Relaxed structures: PtPdSi2

Biaxial strain was applied to PtPdSi2 in the (001) plane. Positive strain is tensile. Indices refer to the conventional cell of the ordered crystal (Pmn21). The atoms and the rest of the lattice relaxed, so that the only stress is the imposed one.

PtPdSi2 (Pmn21), -1% biaxial strain in the (001) plane, relaxed in LDA (VASP):
{"group": "Pmn2_1", "cell": {"a": 3.491, "b": 5.487, "c": 6.018}, "sites": [["Pd", "2a", 0, 0.2537, 0.691], ["Pt", "2a", 0, 0.7526, 0.8094], ["Si", "2a", 0, 0.4258, 0.0784], ["Si", "2a", 0, 0.9308, 0.4212]]}

PtPdSi2 (Pmn21), -2% biaxial strain in the (001) plane, relaxed in LDA (VASP):
{"group": "Pmn2_1", "cell": {"a": 3.456, "b": 5.431, "c": 6.082}, "sites": [["Pd", "2a", 0, 0.2543, 0.6905], ["Pt", "2a", 0, 0.7532, 0.81], ["Si", "2a", 0, 0.425, 0.0763], ["Si", "2a", 0, 0.9298, 0.4232]]}

PtPdSi2 (Pmn21), -3% biaxial strain in the (001) plane, relaxed in LDA (VASP):
{"group": "Pmn2_1", "cell": {"a": 3.421, "b": 5.376, "c": 6.148}, "sites": [["Pd", "2a", 0, 0.2549, 0.69], ["Pt", "2a", 0, 0.7538, 0.8105], ["Si", "2a", 0, 0.4241, 0.0742], ["Si", "2a", 0, 0.9287, 0.4252]]}

PtPdSi2 (Pmn21), -3% biaxial strain in the (001) plane, other dimensions held, relaxed in LDA (VASP):
{"group": "Pmn2_1", "cell": {"a": 3.421, "b": 5.376, "c": 5.957}, "sites": [["Pd", "2a", 0, 0.2568, 0.6888], ["Pt", "2a", 0, 0.756, 0.8118], ["Si", "2a", 0, 0.4226, 0.0767], ["Si", "2a", 0, 0.9261, 0.4226]]}
